Ba2Au (R-3m)

This crystal was derived from Ba2Pt (R-3m) by replacing Pt by Au.

The geometry is from r2SCAN (our DFT code, 500 eV cutoff) under symmetry constraints. Values from PBEsol (our DFT code) follow a separate relaxation.

Computing times, on virtual CPUs of a shared AMD EPYC server
Method | k-points | One run
r2SCAN (our DFT code) | 10×10×10 | 73 s on 1 CPU
PBEsol (our DFT code) | 10×10×10 | 32 s on 1 CPU
LAK (VASP) | 10×10×10 | not given
OFR2 (VASP) | 10×10×10 | not given
HSE06 (our DFT code) | 8×8×8 | 35 s on 6 CPUs
HSEsol (our DFT code) | 8×8×8 | 43 s on 6 CPUs
One run is the wall time to compute the 3-atom cell from scratch, at fixed geometry with those k-points, plus any analysis of its bands, orbitals and charges, which differs between methods.

The plasma energy is the unscreened one, from the bands' slopes on the Fermi surface, which was sampled on a fine grid of its own, and not on the k-mesh. It is not the plasmon's energy, which is shifted by transitions between bands. Among metals that have been measured, Drude fits to optical data mostly come within 10% of such values for simple and noble metals. They are up to about 40% lower for transition metals and their compounds, and lower still for strongly correlated ones. The mean over directions is a root mean square. Spin-orbit coupling can matter with Au: in tests on metals with 5d elements, it lowered the plasma energy by 5% typically and 17% at most. The resistivity is only the part that phonons cause in a perfect, ordered crystal, by the Boltzmann equation with harmonic phonons and no thermal expansion. In tests, half of 74 compounds measured 1.1 to 2 times r2SCAN's value, or 1.2 to 2.1 times PBEsol's, in part from their defects. A quarter measured more, carbides often several times as much, and a few about a third less than was computed. Spin-orbit coupling is left out, and can matter with Au: in tests with Ta, W, Re, Ir and Pt, leaving it out put the resistivity 4 to 36% low. The mean over directions is the inverse of the mean conductivity, and is near a polycrystal's value.

{"space_group": "R-3m (No. 166, hexagonal axes)", "abc_angstrom": [4.771, 4.771, 22.973], "angles": [90, 90, 120], "sites": [["Ba", "6c", 0, 0, 0.2565], ["Au", "3a", 0, 0, 0]]}

Property | Method and value
Formation energy (eV/atom) | r2SCAN gives −0.556, PBEsol gives −0.472
Volume per atom (Å³) | r2SCAN gives 50.32, PBEsol gives 46.79
Resistivity from phonons at 300 K (mean over directions), in μΩ cm | r2SCAN gives 49.9, PBEsol gives 44.1
Drude plasma energy (mean over directions), in eV | r2SCAN gives 2.92, PBEsol gives 3.01

It has no band gap in r2SCAN. It has none in HSE06 or HSEsol either. Local-orbital PBEsol in the program SIESTA has no result, as it relaxes the parent to another structure.

At 0 K, r2SCAN finds no imaginary vibration in a supercell of 192 atoms.